NaTl2NbSe4 (I-42m)

This crystal was modelled from RbTl2NbSe4 (I-42m) by replacing Rb by Na.

How was it computed?
r2SCAN: meta-GGA DFT (our DFT code), gave the structure
HSE06: hybrid DFT (VASP), at the r2SCAN geometry
PBEsol: plane-wave DFT (our DFT code), relaxed for itself

Computing times, on virtual CPUs of a shared AMD EPYC server
Method | k-points | One run
r2SCAN (our DFT code) | 5×5×5 | 82 s on 1 CPU
PBEsol (our DFT code) | 5×5×5 | 34 s on 1 CPU
rMGGAC (VASP) | 5×5×5 | not given
TPSS (VASP) | 5×5×5 | not given
DD-RSH-CAM (our DFT code) | 3×3×3 | 1.8 min on 1 CPU
HSE06 (VASP) | 3×3×3 | not given
PBEsol+DMFT (w2dynamics) | 6×6×6 | not given
One run is the wall time to compute the 8-atom cell from scratch, at fixed geometry with those k-points, plus any analysis of its bands, orbitals and charges, which differs between methods. One run of DD-RSH-CAM (our DFT code) leaves out the run for its permittivity. DMFT's k-points and times are for primitive cells, which can have fewer atoms, and one run covers its bands and all the iterations of its loop.

Spin-orbit coupling is left out of the properties listed below, though the crystal holds Tl.

Where are the atoms?
data_NaTl2NbSe4
_symmetry_space_group_name_H-M 'I-42m'
_symmetry_Int_Tables_number 121
_cell_length_a 8.057
_cell_length_b 8.057
_cell_length_c 7.309
_cell_angle_alpha 90
_cell_angle_beta 90
_cell_angle_gamma 90
loop_
_atom_site_label
_atom_site_fract_x
_atom_site_fract_y
_atom_site_fract_z
Se1 0.1731 0.1731 0.3105
Na1 0 0 0
Nb1 0 0 0.5
Tl1 0 0.5 0

What is known of its stability?
At 0 K, r2SCAN finds a vibration that is very soft or unstable, though PBEsol finds no imaginary vibration at the zone centre.

What does the calculation predict?
Property | Method and value
Band gap (eV) | r2SCAN gives 2.08, HSE06 gives 2.44, PBEsol gives 1.61
Formation energy (eV/atom) | r2SCAN gives −0.859, PBEsol gives −0.652
Volume per atom (Å³) | r2SCAN gives 29.65, PBEsol gives 27.99
Mean static permittivity | PBEsol gives 20.9
Bulk modulus (GPa) | PBEsol gives 25
Harmonic-mean hole mass (m_e) | PBEsol gives 0.46

In r2SCAN the gap is nearly direct; the valence edge is mainly Se p. Dynamical mean-field theory (PBEsol+DMFT in w2dynamics; U = 3 eV and J = 0.48 eV on Nb d; a static U of 3 eV on Se p) describes the paramagnet at 600 K. Such results depend on U and J, and a gap is typically 0.6 eV off. The paramagnet is an insulator, whose states are 5% Nb d just below the gap and 58% just above. It has a gap of about 1.9 eV and no large unscreened d moment.